Relaxed structures: AgSn5Sb4

In AgSn5Sb4, one Sn atom in 15 (next to 1 Ag and 5 Sb) was replaced by Al or In. All runs used one cell of 30 atoms, in which the atoms and the lattice relaxed.

AgSn5Sb4 (Fmmm), relaxed in r2SCAN:
{"group": "Fmmm", "cell": {"a": 6.047, "b": 6.094, "c": 30.405}, "sites": [["Ag", "4a", 0, 0, 0], ["Sb", "8i", 0, 0, 0.1972], ["Sb", "8i", 0, 0, 0.3995], ["Sn", "4b", 0, 0, 0.5], ["Sn", "8i", 0, 0, 0.0955], ["Sn", "8i", 0, 0, 0.299]]}

AgSn5Sb4 (Fmmm), relaxed in PBEsol:
{"group": "Fmmm", "cell": {"a": 5.983, "b": 6.027, "c": 30.143}, "sites": [["Ag", "4a", 0, 0, 0], ["Sb", "8i", 0, 0, 0.1954], ["Sb", "8i", 0, 0, 0.3979], ["Sn", "4b", 0, 0, 0.5], ["Sn", "8i", 0, 0, 0.0927], ["Sn", "8i", 0, 0, 0.2971]]}

AgSn5Sb4 (Fmmm), relaxed in r2SCAN+D3(BJ)-ATM:
{"group": "Fmmm", "cell": {"a": 6.014, "b": 6.059, "c": 30.232}, "sites": [["Ag", "4a", 0, 0, 0], ["Sb", "8i", 0, 0, 0.1971], ["Sb", "8i", 0, 0, 0.3993], ["Sn", "4b", 0, 0, 0.5], ["Sn", "8i", 0, 0, 0.0951], ["Sn", "8i", 0, 0, 0.2988]]}

Al substituting for Sn (next to 1 Ag and 5 Sb) in AgSn5Sb4 (Fmmm), 1 in 15, relaxed in r2SCAN:
30
Lattice="4.2671 4.2671 0 4.2836 -8.5507 0 -2.1336 -2.1336 -15.169" pbc="T T T"
Sn 0 0 -15.161
Ag 2.134 2.134 -15.035
Sn 2.111 -6.378 -12.267
Sn 2.173 -2.173 -12.267
Sb 4.387 -4.387 -12.142
Sb -0.104 -4.163 -12.142
Sb 0 0 -12.149
Al 2.134 2.134 -12.107
Sb 2.134 2.134 -9.256
Sb 2.14 -6.407 -9.213
Sb 2.143 -2.143 -9.213
Sn 4.283 -4.283 -9.081
Sn 0 0 -9.088
Sn 4.267 0 -9.081
Sn 2.148 -6.415 -6.107
Sn 2.135 -2.135 -6.107
Sn 2.134 2.134 -6.115
Sb 4.277 -4.277 -6.002
Sb 0 0 -5.993
Sb 4.273 -0.006 -6.002
Sb 2.137 -2.137 -3.053
Sb 6.414 -2.147 -3.053
Sb 2.134 2.134 -3.051
Sn 4.281 -4.281 -2.901
Sn 0 0 -2.865
Sn 4.27 -0.002 -2.901
Ag 4.281 -4.281 -0.003
Sn 2.156 -2.156 -0.002
Sn 6.394 -2.127 -0.002
Ag 4.27 -0.003 -0.003

Al substituting for Sn (next to 1 Ag and 5 Sb) in AgSn5Sb4 (Fmmm), 1 in 15, relaxed in PBEsol:
30
Lattice="4.2168 4.2168 0 4.2429 -8.4597 0 -2.1084 -2.1084 -15.0287" pbc="T T T"
Ag 2.135 -6.352 -15.025
Ag 2.108 -2.108 -15.025
Ag 2.108 2.108 -14.828
Sn 2.082 -6.299 -12.235
Sn 2.16 -2.16 -12.235
Al 2.108 2.108 -12.124
Sb 4.339 -4.339 -11.985
Sb -0.096 -4.121 -11.985
Sb 0 0 -12.01
Sb 2.108 2.108 -9.269
Sb 2.123 -6.34 -9.189
Sb 2.12 -2.12 -9.189
Sn 4.239 -4.239 -8.937
Sn 0 0 -8.919
Sn 4.22 -0.003 -8.937
Sn 2.13 -6.347 -6.12
Sn 2.113 -2.113 -6.12
Sn 2.108 2.108 -6.146
Sb 4.235 -4.235 -5.897
Sb 0 0 -5.864
Sb 4.225 -0.008 -5.897
Sb 2.11 -2.11 -3.082
Sb 6.35 -2.133 -3.082
Sb 2.108 2.108 -3.093
Sn 4.235 -4.235 -2.781
Sn 4.225 -0.008 -2.781
Sn 0 0 -2.644
Sn 2.133 -2.133 -0.011
Sn 6.327 -2.11 -0.011
Sn 2.108 2.108 -0.005

In substituting for Sn (next to 1 Ag and 5 Sb) in AgSn5Sb4 (Fmmm), 1 in 15, relaxed in r2SCAN:
30
Lattice="4.2794 4.2794 0 4.3063 -8.5857 0 -2.1397 -2.1397 -15.2213" pbc="T T T"
Ag 2.146 -6.426 -15.217
Sn -0.019 -4.261 -15.209
Sn 4.325 -4.325 -15.209
Ag 2.16 -2.16 -15.217
Sn 2.145 -6.425 -12.297
Sn 2.161 -2.161 -12.297
In 2.14 2.14 -12.294
Sb 0.006 -4.286 -12.166
Sb 4.3 -4.3 -12.166
Sb 0 0 -12.167
Sb 2.158 -6.438 -9.212
Sb 2.148 -2.148 -9.212
Sn 0 0 -9.151
Sb 2.14 2.14 -9.16
Sn 4.302 -4.302 -9.107
Sn 4.284 -0.004 -9.107
Sn 2.158 -6.437 -6.113
Sn 2.149 -2.149 -6.113
Sn 2.14 2.14 -6.143
Sb 4.296 -4.296 -5.998
Sb 0 0 -6.015
Sb 4.29 -0.01 -5.998
Sb 2.152 -2.152 -3.041
Sb 6.434 -2.155 -3.041
Sn 0 0 -2.993
Sb 2.14 2.14 -3.027
Sn 4.299 -4.299 -2.924
Sn 4.286 -0.007 -2.924
Ag 0 0 -0.021
Sn 2.14 2.14 -0.002

In substituting for Sn (next to 1 Ag and 5 Sb) in AgSn5Sb4 (Fmmm), 1 in 15, relaxed in PBEsol:
30
Lattice="4.2342 4.2342 0 4.2633 -8.4975 0 -2.1171 -2.1171 -15.0688" pbc="T T T"
Ag 2.132 -6.366 -15.06
Sn 4.265 -4.265 -15.059
Sn -0.002 -4.232 -15.059
Ag 2.132 -2.132 -15.06
Sn 2.124 -6.358 -12.264
Sn 2.139 -2.139 -12.264
In 2.117 2.117 -12.259
Sb 4.26 -4.26 -11.995
Sb 0.003 -4.237 -11.995
Sb 0 0 -12.009
Sb 2.136 -6.37 -9.178
Sb 2.128 -2.128 -9.178
Sb 2.117 2.117 -9.154
Sn 0 0 -8.989
Sn 4.257 -4.257 -8.949
Sn 4.241 -0.006 -8.949
Sn 2.136 -6.371 -6.108
Sn 2.127 -2.127 -6.108
Sn 2.117 2.117 -6.131
Sb 4.253 -4.253 -5.887
Sb 0 0 -5.913
Sb 4.244 -0.01 -5.887
Sb 2.13 -2.13 -3.06
Sb 6.367 -2.133 -3.06
Sb 2.117 2.117 -3.061
Sn 0 0 -2.853
Sn 4.258 -4.258 -2.79
Sn 4.24 -0.006 -2.79
Ag 0 0 -0.024
Sn 2.117 2.117 -0.007

In substituting for Sn (next to 1 Ag and 5 Sb) in AgSn5Sb4 (Fmmm), 1 in 15, relaxed in r2SCAN+D3(BJ)-ATM:
30
Lattice="4.2564 4.2564 0 4.2856 -8.5419 0 -2.1282 -2.1282 -15.125" pbc="T T T"
Ag 2.137 -6.393 -15.122
Sn 4.299 -4.299 -15.115
Sn -0.013 -4.243 -15.115
Ag 2.148 -2.148 -15.122
Sn 2.136 -6.392 -12.236
Sn 2.15 -2.15 -12.236
In 2.128 2.128 -12.228
Sb 0.007 -4.263 -12.083
Sb 4.279 -4.279 -12.083
Sb 0 0 -12.085
Sb 2.148 -6.405 -9.16
Sb 2.137 -2.137 -9.16
Sn 0 0 -9.079
Sb 2.128 2.128 -9.114
Sn 4.28 -4.28 -9.041
Sn 4.262 -0.005 -9.041
Sn 2.147 -6.404 -6.082
Sn 2.138 -2.138 -6.082
Sn 2.128 2.128 -6.106
Sb 4.275 -4.275 -5.958
Sb 0 0 -5.972
Sb 4.267 -0.011 -5.958
Sb 2.141 -2.141 -3.032
Sb 6.401 -2.145 -3.032
Sn 0 0 -2.951
Sb 2.128 2.128 -3.019
Sn 4.278 -4.278 -2.887
Sn 4.264 -0.008 -2.887
Ag 0 0 -0.016
Sn 2.128 2.128 -0.001
